Tetragonal AgTiPt6 from first principles

This crystal was built from MgTiPt6 (P4/mmm) by replacing Mg by Ca, then replacing Ca by Ag.

The geometry is from r2SCAN (VASP, 450 eV cutoff) under symmetry constraints. Values from PBEsol (GPAW) and the machine-learned potential PET-MAD-S 1.6 follow a separate relaxation.

Computing times, on virtual CPUs of a shared Intel Xeon server
Method | k-points | One run
r2SCAN (VASP) | 10×10×5 | not given
r2SCAN (GPAW) | 10×10×5 | 3.3 min on 8 CPUs
PBEsol (GPAW) | 10×10×5 | 2.5 min on 6 CPUs
PET-MAD-S 1.6 | n/a | under 1 s on 1 CPU
One run is the wall time to compute the 8-atom cell from scratch, at fixed geometry with those k-points, plus any analysis of its bands, orbitals and charges, which differs between methods.

The density of states is a broadened average over interpolated bands, and can be 20% or more from the value at the Fermi level itself.

Formation energy (eV/atom): r2SCAN gives −0.511, PBEsol gives −0.472, PET-MAD-S 1.6 gives −0.531
Volume per atom (Å³): r2SCAN gives 15.36, PBEsol gives 15.04, PET-MAD-S 1.6 gives 15.35
Bulk modulus (GPa): PET-MAD-S 1.6 gives 190
Density of states at E_F (states/eV per atom): r2SCAN gives 0.80, PBEsol gives 0.82

It has no band gap in r2SCAN, and the states at the Fermi level are mainly Pt d.

At 0 K, PET-MAD-S 1.6 finds no imaginary vibration in a supercell of 32 atoms.

The crystal is tetragonal (P4/mmm). Its primitive cell in POSCAR format:
AgTiPt6
1.0
3.9433 0 0
0 3.9433 0
0 0 7.9007
Ag Ti Pt
1 1 6
Direct
0 0 0
0 0 0.5
0.5 0.5 0
0.5 0.5 0.5
0 0.5 0.2602
0 0.5 0.7398
0.5 0 0.2602
0.5 0 0.7398